Relaxed structures: YTaO4

In YTaO4, one O atom in 16 (3-fold site) was replaced by H, N or As. All runs used one cell of 24 atoms, in which the atoms and the lattice relaxed.

H substituting for O (3-fold site) in YTaO4 (P2/c), 1 in 16, spin-polarized, relaxed in PBEsol (VASP):
24
Lattice="4.6773 -0.0311 4.9904 -5.1122 5.4279 0.2512 -5.0888 -5.4077 0.2962" pbc="T T T"
O -3.919 0.346 0.243
O -8.971 0.332 0.527
O -6.404 -3.092 0.936
O -6.437 2.286 0.869
Ta -0.11 1.047 1.287
Y -2.618 -1.398 1.421
Y -2.677 3.989 1.446
Ta -5.224 1.042 1.582
H -3.924 -3.168 2.31
O -3.997 2.267 2.299
O 0.981 -0.319 2.61
O -1.422 0.293 2.673
O -4.146 -0.392 2.833
O -6.492 0.352 2.948
O -1.597 -2.289 3.238
O -1.552 3.152 3.238
Ta -0.34 -1.053 3.934
Y -2.854 -4.005 4.135
Y -2.86 1.425 4.073
Ta -5.394 -1.041 4.226
O 0.905 3.105 4.611
O 0.871 -2.298 4.687
O 3.501 -0.355 5.03
O -1.606 -0.357 5.298

N substituting for O (3-fold site) in YTaO4 (P2/c), 1 in 16, spin-polarized, relaxed in PBEsol (VASP):
24
Lattice="4.7526 0.0131 5.0731 -5.0734 5.404 0.1904 -5.143 -5.47 0.227" pbc="T T T"
O -3.927 0.315 0.202
O -9.035 0.299 0.437
O -6.484 -3.225 0.791
O -6.408 2.234 0.773
Ta -0.11 1.053 1.338
Y -2.63 -1.444 1.438
Y -2.612 3.972 1.406
Ta -5.188 1.028 1.535
N -4.037 -3.118 2.317
O -3.95 2.238 2.264
O 1.004 -0.344 2.624
O -1.388 0.288 2.65
O -6.483 0.259 2.838
O -4.094 -0.342 2.863
O -1.461 -2.323 3.224
O -1.412 3.097 3.167
Ta -0.267 -1.081 3.957
Y -2.846 -4.029 4.092
Y -2.819 1.41 4.074
Ta -5.387 -1.113 4.156
O 0.983 -2.263 4.697
O 0.978 3.166 4.707
O 3.553 -0.348 5.04
O -1.543 -0.364 5.294

As substituting for O (3-fold site) in YTaO4 (P2/c), 1 in 16, spin-polarized, relaxed in PBEsol (VASP):
24
Lattice="4.808 0.1465 5.0403 -5.0446 5.398 0.2516 -5.4084 -5.7337 0.274" pbc="T T T"
O -3.989 0.234 0.22
O -6.376 -0.564 0.324
O -9.247 -0.093 0.492
O -1.429 2.062 0.621
O -6.495 2.086 0.91
Ta -0.163 0.717 1.276
Y -2.557 -1.458 1.428
Y -2.516 3.913 1.424
Ta -5.186 0.92 1.621
As -4.607 -2.918 2.256
O -4.008 2.246 2.266
O 0.972 -0.327 2.62
O -1.454 0.196 2.685
O -6.577 0.114 2.897
O -4.122 -0.255 2.979
O -1.545 -2.376 3.318
O -1.641 3.293 3.398
Ta -0.363 -1.095 4.004
Y -3.005 -4.26 4.147
Ta -5.533 -1.275 4.09
Y -2.876 1.456 4.135
O 1.084 3.238 4.63
O 0.908 -2.264 4.763
O 3.587 -0.273 4.974
